Crystal record: In4Ga3ScN8 (Pm)

This crystal was modelled from In4Ga3AlN8 (Pm; itself made from InN by substitution) by replacing Al by Sc.

How was it computed?
PBE: plane-wave DFT (VASP), gave the structure
mBJ: DFT with a model potential (VASP), at the PBE geometry
MACE-MPA-0: machine-learned potential, relaxed for itself

Computing times, on virtual CPUs of a shared server
Method | k-points | One run
PBE (VASP) | 5×8×3 | 4.2 min on 4 CPUs
mBJ (VASP) | 5×8×3 | 2.7 min on 16 CPUs
MACE-MPA-0 | n/a | under 1 s on 1 CPU
One run is the wall time to compute the 16-atom cell from scratch, at fixed geometry with those k-points, plus any analysis of its bands, orbitals and charges, which differs between methods.

What does the calculation predict?
Band gap (eV): PBE gives 0.48, mBJ gives 1.55
Formation energy (eV/atom): PBE gives −0.274, MACE-MPA-0 gives −0.339
Volume per atom (Å³): PBE gives 14.25, MACE-MPA-0 gives 14.23
Bulk modulus (GPa): MACE-MPA-0 gives 120

In PBE the gap is direct; the valence edge is mainly N p; the conduction edge is mainly N s, Ga s and In s. The tight-binding model GFN1-xTB disagrees on the bulk modulus, giving 87 GPa.

What is known of its stability?
At 0 K, MACE-MPA-0 finds no imaginary vibration in a supercell of 32 atoms.

Where are the atoms?
The crystal is monoclinic (Pm). Its primitive cell in fractional coordinates:
a, b, c = 5.947, 3.435, 11.165 Å; α, β, γ = 90°, 90.05°, 90°
N 0.8545 0.5 0.4391
N 0.1699 0.5 0.1757
N 0.8353 0.5 0.9482
N 0.1552 0.5 0.6788
N 0.3156 0 0.4464
N 0.6646 0 0.1766
N 0.3322 0 0.9491
N 0.6738 0 0.6978
Sc 0.8344 0.5 0.7564
Ga 0.1671 0.5 0.0016
Ga 0.165 0.5 0.5019
Ga 0.6674 0 0.0006
In 0.8362 0.5 0.2436
In 0.3315 0 0.2488
In 0.3278 0 0.752
In 0.6693 0 0.5035